Monoclinic BaCaRu3O10 from first principles

BaCaRu3O10 was derived from Ba2Ru3O10 (C2/m) by replacing 50% of the Ba by Ca in an ordered pattern.

Structure relaxed by r2SCAN in the program VASP. Also run on that structure: GAM (VASP). Relaxed separately: PBEsol (VASP) and the machine-learned potential SevenNet-0.

Computing times, on virtual CPUs of a shared Intel Xeon server
Method | k-points | One run
r2SCAN (VASP) | 6×6×5 | not given
r2SCAN (GPAW) | 6×6×5 | 34 min on 8 CPUs
PBEsol (VASP) | 6×6×5 | not given
GAM (VASP) | 6×6×5 | not given
HSE06 (VASP) | 3×3×3 | not given
SevenNet-0 | n/a | under 1 s on 1 CPU
PBEsol+DMFT (w2dynamics) | 8×8×6 | not given
One run is the wall time to compute the 15-atom cell from scratch, at fixed geometry with those k-points, plus any analysis of its bands, orbitals and charges, which differs between methods. DMFT's k-points and times are for primitive cells, which can have fewer atoms, and one run covers its bands and all the iterations of its loop.

r2SCAN tends to overstate a metal's moments. r2SCAN often misses the gap of magnetic compounds like this one. GAM is a nonseparable gradient functional of the Minnesota family, made for molecules, including those with transition metals. The density of states is a broadened average over interpolated bands, and can be 20% or more from the value at the Fermi level itself. The spins were started parallel, and another order may lie lower.

Monoclinic, Cm (No. 8), with a = 11.264 Å, b = 5.561 Å, c = 6.580 Å, β = 102.0°
O 2a (0.8639, 0, 0.436), 2a (0.1322, 0, 0.531), 2a (0.8332, 0, 0.972), 2a (0.1640, 0, 0.095), 2a (0.6135, 0, 0.523), 2a (0.3891, 0, 0.468), 4b (0.0002, 0.258, 0.197), 4b (0.0046, 0.236, 0.786)
Ru 2a (0.0003, 0, 0.988), 4b (0.4989, 0.271, 0.486)
Ca 2a (0.6785, 0, 0.195)
Ba 2a (0.3179, 0, 0.854)

At 0 K, SevenNet-0 finds it unstable, with imaginary vibration at the zone centre (down to 126i cm⁻¹).

Property | Method and value
Formation energy (eV/atom) | SevenNet-0 gives −1.472
Spin moment per atom (μB) | PBEsol gives 0.04, GAM gives 0.12
Volume per atom (Å³) | SevenNet-0 gives 14.13
Density of states within 0.4 eV of E_F (states/eV per atom) | PBEsol gives 0.57, GAM gives 0.49

Dynamical mean-field theory (PBEsol+DMFT in w2dynamics; U = 4.8 eV and J = 0.62 eV on Ru d; a static U of 8 eV on O p) describes the paramagnet at 600 K. Such results depend on U and J, and some true Mott insulators stay metals. The paramagnet is a metal whose quasiparticles are damped, so its mass enhancement is rough. It has a mass enhancement of 1.9 and unscreened d moments of up to 0.8 μB.